MgPbC4N4S4 (I-4)

This crystal was modelled from CdHgC4N4S4 (I-4) by replacing Cd by Mg, then replacing Hg by Pb.

The geometry is from r2SCAN (our DFT code, 500 eV cutoff) under symmetry constraints. Single-point runs followed with G0W0@HSE06 (VASP).

Computing times, on virtual CPUs of a shared AMD EPYC server
Method | k-points | One run
r2SCAN (our DFT code) | 6×6×6 | 1.9 min on 1 CPU
r2SCAN+rVV10+SOC (our DFT code) | 6×6×6 | 1.8 min on 2 CPUs
TM (VASP) | 6×6×6 | not given
r2SCAN0 (our DFT code) | 4×4×4 | 92 s on 4 CPUs
HSE06 (VASP) | 3×3×3 | not given
G0W0@HSE06 (VASP) | 2×2×2 | not given
evGW@r2SCAN (VASP) | 2×2×2 | not given
One run is the wall time to compute the 14-atom cell from scratch, at fixed geometry with those k-points, plus any analysis of its bands, orbitals and charges, which differs between methods. Semilocal runs correct the energies, forces and stresses of r2SCAN0 (our DFT code) for a coarse k-mesh, and a single run's time leaves them out.

The G0W0@HSE06 gap is rough, as its basis and k-mesh aren't fully converged. Spin-orbit coupling is left out of the properties listed below, though the crystal holds Pb. The formation energy's elemental references include diamond-cubic C and the S8 molecule.

The crystal is tetragonal (I-4). Its primitive cell in POSCAR format:
MgPbC4N4S4
1.0
0 0 -4.1516
5.8475 -5.8475 -2.0758
-5.8475 -5.8475 2.0758
C N S Mg Pb
4 4 4 1 1
Direct
0.5661 0.2008 0.6411
0.2331 0.6411 0.7992
0.1258 0.7992 0.3589
0.075 0.3589 0.2008
0.6291 0.3137 0.5952
0.0572 0.5952 0.6863
0.3476 0.6863 0.4048
0.9661 0.4048 0.3137
0.4807 0.0397 0.6999
0.4797 0.6999 0.9603
0.8205 0.9603 0.3001
0.2192 0.3001 0.0397
0.75 0.5 0.5
0 0 0

Method | Band gap (eV) | Formation energy (eV/atom) | Volume per atom (Å³)
r2SCAN | 2.51 | −0.164 | 20.28
G0W0@HSE06 | 3.99 | n/a | n/a

In r2SCAN the gap is indirect; the valence edge is mainly S p and N p. evGW@r2SCAN tends to overestimate gaps. The self-consistent evGW@r2SCAN in the program VASP gives a band gap of 4.28 eV. LDA in the program VASP disagrees on the volume per atom, giving 17.47 Å³. Local-orbital LDA in the program CP2K disagrees on the volume per atom, giving 17.56 Å³. Local-orbital AM05 in the program SIESTA has no result, as its relaxation didn't settle in 14 steps. The hybrid HSE06 in our DFT code has no result, as it relaxes the parent to another structure.

At 0 K, r2SCAN finds a vibration that is very soft or unstable.